Relaxed structures: YCI

A uniaxial stress strained a sheet of YCI along a shortest lattice vector. Positive strain is tensile. The atoms and the rest of the lattice relaxed, so that the only stress is the imposed one.

A sheet of YCI, relaxed in PBEsol (GPAW):
6
Lattice="-1.9176 -3.5854 0 3.8353 0 0 0 0 19.9414" pbc="T T F"
I 0 -1.479 6.515
Y 1.918 -2.652 8.598
C 1.918 -0.577 9.643
C 0 -3.008 10.298
Y 0 -0.933 11.344
I 1.918 -2.107 13.426

A sheet of YCI, +0.75% uniaxial strain along a shortest lattice vector, relaxed in PBEsol (GPAW):
6
Lattice="-1.9321 -3.5814 0 3.8643 0 0 0 0 19.9414" pbc="T T F"
I 0 -1.487 6.523
Y 1.932 -2.653 8.601
C 1.932 -0.578 9.645
C 0 -3.004 10.296
Y 0 -0.928 11.341
I 1.932 -2.094 13.418

A sheet of YCI, +1.5% uniaxial strain along a shortest lattice vector, relaxed in PBEsol (GPAW):
6
Lattice="-1.9465 -3.577 0 3.8931 0 0 0 0 19.9414" pbc="T T F"
I 0 -1.495 6.531
Y 1.947 -2.653 8.603
C 1.947 -0.578 9.647
C 0 -2.999 10.295
Y 0 -0.924 11.338
I 1.947 -2.082 13.411

A sheet of YCI, +2.25% uniaxial strain along a shortest lattice vector, relaxed in PBEsol (GPAW):
6
Lattice="-1.9609 -3.5723 0 3.9218 0 0 0 0 19.9414" pbc="T T F"
I 0 -1.503 6.538
Y 1.961 -2.654 8.606
C 1.961 -0.579 9.648
C 0 -2.994 10.294
Y 0 -0.919 11.335
I 1.961 -2.069 13.403

A sheet of YCI, +2.25% uniaxial strain along a shortest lattice vector, other dimensions held, relaxed in PBEsol (GPAW):
6
Lattice="-1.9609 -3.5852 0 3.9218 0 0 0 0 19.9414" pbc="T T F"
I 0 -1.501 6.544
Y 1.961 -2.658 8.61
C 1.961 -0.58 9.651
C 0 -3.005 10.291
Y 0 -0.928 11.331
I 1.961 -2.085 13.397
